Relaxed structures: W2CoAl5

In W2CoAl5, one Al atom in 20 (next to 8 Al and 4 W) was replaced by Ga or Cd. All runs used one cell of 32 atoms, in which the atoms and the lattice relaxed.

Ga substituting for Al (next to 8 Al and 4 W) in W2CoAl5 (P4/mmm), 1 in 20, spin-polarized, relaxed in PBEsol (VASP):
{"group": "I4/mmm", "cell": {"a": 7.469, "c": 16.378}, "sites": [["Al", "2a", 0, 0, 0], ["Al", "4c", 0, 0.5, 0], ["Al", "16n", 0, 0.25, 0.1308], ["Al", "16n", 0, 0.2502, 0.3686], ["Co", "8f", 0.25, 0.25, 0.25], ["Ga", "2b", 0, 0, 0.5], ["W", "4d", 0, 0.5, 0.25], ["W", "4e", 0, 0, 0.2498], ["W", "8h", 0.2493, 0.2493, 0.5]]}

Cd substituting for Al (next to 8 Al and 4 W) in W2CoAl5 (P4/mmm), 1 in 20, spin-polarized, relaxed in PBEsol (VASP):
{"group": "I4/mmm", "cell": {"a": 7.518, "c": 16.352}, "sites": [["Al", "2a", 0, 0, 0], ["Al", "4c", 0, 0.5, 0], ["Al", "16n", 0, 0.2488, 0.1314], ["Al", "16n", 0, 0.2524, 0.3693], ["Cd", "2b", 0, 0, 0.5], ["Co", "8f", 0.25, 0.25, 0.25], ["W", "4d", 0, 0.5, 0.25], ["W", "4e", 0, 0, 0.2516], ["W", "8h", 0.2405, 0.2405, 0]]}
